Relaxed structures: In4TeSeS2

In In4TeSeS2, a fraction x of the In atoms was replaced by Ga. Every composition used one cell of 16 atoms with 8 of these sites, and the atoms and the lattice relaxed.

InGa3TeSeS2 (P3m1), relaxed in PBE+D3(BJ) (VASP):
{"group": "P3m1", "cell": {"a": 3.838, "c": 15.892}, "sites": [["Ga", "1b", "1/3", "2/3", 0.4232], ["Ga", "1b", "1/3", "2/3", 0.5775], ["Ga", "1c", "2/3", "1/3", 0.0767], ["In", "1c", "2/3", "1/3", 0.9123], ["S", "1a", 0, 0, 0.8358], ["S", "1c", "2/3", "1/3", 0.3615], ["Se", "1c", "2/3", "1/3", 0.6489], ["Te", "1a", 0, 0, 0.1642]]}

Ga4TeSeS2 (P3m1), relaxed in PBE+D3(BJ) (VASP):
{"group": "P3m1", "cell": {"a": 3.768, "c": 15.711}, "sites": [["Ga", "1b", "1/3", "2/3", 0.421], ["Ga", "1b", "1/3", "2/3", 0.5769], ["Ga", "1c", "2/3", "1/3", 0.0876], ["Ga", "1c", "2/3", "1/3", 0.9326], ["S", "1a", 0, 0, 0.152], ["S", "1c", "2/3", "1/3", 0.6413], ["Se", "1c", "2/3", "1/3", 0.3465], ["Te", "1a", 0, 0, 0.8421]]}
